Cs3PtF5 (P4/mbm)

Cs3PtF5 was built from Cs3PdF5 (P4/mbm) by replacing Pd by Pt.

Method
The geometry is from r2SCAN (VASP, 520 eV cutoff) under symmetry constraints. Single-point runs followed with the hybrid HSE06@PBE (GPAW). Values from PBE (Quantum ESPRESSO) and the machine-learned potential MACE-MPA-0 follow a separate relaxation.

Computing times, on virtual CPUs of a shared server
Method | k-points | One run
r2SCAN (VASP) | 3×3×3 | not given
r2SCAN (GPAW) | 3×3×3 | 15 min on 8 CPUs
PBE (Quantum ESPRESSO) | 3×3×3 | not given
rSCAN (Quantum ESPRESSO) | 3×3×3 | not given
HSE06@PBE (GPAW) | 2×2×2 | 2.4 min on 6 CPUs
MACE-MPA-0 | n/a | under 1 s on 1 CPU
One run is the wall time to compute the 18-atom cell from scratch, at fixed geometry with those k-points, plus any analysis of its bands, orbitals and charges, which differs between methods.

Spin-orbit coupling is left out of the properties listed below, though the crystal holds Pt.

Properties
Band gap (eV): r2SCAN gives 3.26, HSE06@PBE gives 4.91, PBE gives 2.65
Formation energy (eV/atom): r2SCAN gives −2.453, PBE gives −2.228
Volume per atom (Å³): r2SCAN gives 23.03, PBE gives 24.54, MACE-MPA-0 gives 24.26

In r2SCAN the gap is nearly direct; the valence edge is mainly Pt d and F p; the conduction edge is mainly Pt d and F p.

Stability
At 0 K, MACE-MPA-0 finds it unstable, with imaginary vibration at the zone centre (down to 46i cm⁻¹).

Structure
The crystal is tetragonal (P4/mbm). Its primitive cell in POSCAR format:
Cs3PtF5
1.0
7.9112 0 0
0 7.9112 0
0 0 6.6239
F Pt Cs
10 2 6
Direct
0 0 0.5
0.5 0.5 0.5
0.1289 0.6289 0.2061
0.8711 0.3711 0.7939
0.8711 0.3711 0.2061
0.6289 0.8711 0.2061
0.6289 0.8711 0.7939
0.1289 0.6289 0.7939
0.3711 0.1289 0.7939
0.3711 0.1289 0.2061
0.5 0 0
0 0.5 0
0.6758 0.1758 0.5
0.3242 0.8242 0.5
0.1758 0.3242 0.5
0.8242 0.6758 0.5
0 0 0
0.5 0.5 0